Relaxed structures: Ta6NbC7

The amount of Hf in Ta6NbC7 was varied, by putting it in place of one Ta atom (site 3 of 3) in cells of 28 and 14 atoms. In each cell the atoms and the lattice relaxed.

Hf substituting for Ta (site 3 of 3) in Ta6NbC7 (Immm), 8.33% Hf, relaxed in r2SCAN:
28
Lattice="0 -3.1672 4.4736 0 -3.1666 -4.4733 11.0781 1.5833 2.2366" pbc="T T T"
C 3.186 -3.188 -2.237
Hf 1.579 -1.583 -2.237
Ta 4.762 -1.583 -2.237
Ta 7.905 -1.583 -2.237
Nb 11.07 -1.583 -2.237
C 1.608 -4.751 -0.019
C 4.754 -4.751 -0.002
Ta 3.172 -3.167 0
Ta 6.329 -3.167 0
Ta 9.481 -3.167 0
C 1.608 -1.583 0.019
C 4.754 -1.583 0.003
C 7.91 -1.579 0
C 11.055 -1.605 0
Ta 3.177 0 0
Ta 6.338 0 0
Ta 9.503 0 0
C 6.336 -3.171 2.236
C 9.465 -3.167 2.234
C 3.186 -3.146 2.237
Ta 1.565 -1.584 2.237
Ta 4.768 -1.584 2.237
Ta 7.905 -1.584 2.237
Nb 11.069 -1.584 2.237
C 6.336 0.004 2.237
C 9.465 0 2.24
C 7.91 -1.588 4.473
C 11.055 -1.562 4.474

Hf substituting for Ta (site 3 of 3) in Ta6NbC7 (Immm), 8.33% Hf, relaxed in PBEsol:
28
Lattice="0 -3.1504 4.4488 0 -3.1497 -4.4483 11.0178 1.5748 2.2242" pbc="T T T"
C 3.168 -3.17 -2.224
Hf 1.57 -1.575 -2.224
Ta 4.732 -1.575 -2.224
Ta 7.864 -1.575 -2.224
Nb 11.009 -1.575 -2.224
C 1.593 -4.725 -0.019
C 4.728 -4.726 -0.002
Ta 3.155 -3.15 0
Ta 6.295 -3.15 0
Ta 9.431 -3.15 0
C 1.593 -1.575 0.019
C 4.728 -1.574 0.002
C 7.867 -1.571 0
C 10.995 -1.596 0
Ta 3.158 0 0
Ta 6.301 0 0
Ta 9.45 0 0
C 6.302 -3.154 2.224
C 9.42 -3.151 2.222
C 3.168 -3.13 2.225
Ta 1.559 -1.575 2.224
Ta 4.741 -1.575 2.224
Ta 7.864 -1.575 2.224
Nb 11.009 -1.575 2.224
C 6.302 0.003 2.225
C 9.42 0 2.227
C 7.867 -1.579 4.449
C 10.995 -1.554 4.449

Hf substituting for Ta (site 3 of 3) in Ta6NbC7 (Immm), 16.7% Hf, relaxed in r2SCAN:
14
Lattice="0 -3.1719 0 0 0 4.4914 -11.1013 1.586 -2.2457" pbc="T T T"
C -7.88 -1.586 0
C -4.745 -1.586 0
C -1.626 -1.586 0
Hf -9.523 0 0
Ta -6.308 0 0
Ta -3.189 0 0
Nb -0.014 0 0
Ta -7.921 -1.586 2.246
Ta -4.747 -1.586 2.246
Ta -1.608 -1.586 2.246
C -9.484 0 2.246
C -6.331 0 2.246
C -3.18 0 2.246
C -0.052 0 2.246

Hf substituting for Ta (site 3 of 3) in Ta6NbC7 (Immm), 16.7% Hf, relaxed in PBEsol:
14
Lattice="0 -3.1541 0 0 0 4.466 -11.0406 1.5771 -2.233" pbc="T T T"
C -7.839 -1.577 0
C -4.72 -1.577 0
C -1.61 -1.577 0
Hf -9.47 0 0
Ta -6.277 0 0
Ta -3.168 0 0
Nb -0.013 0 0
Ta -7.878 -1.577 2.233
Ta -4.722 -1.577 2.233
Ta -1.599 -1.577 2.233
C -9.44 0 2.233
C -6.297 0 2.233
C -3.162 0 2.233
C -0.05 0 2.233
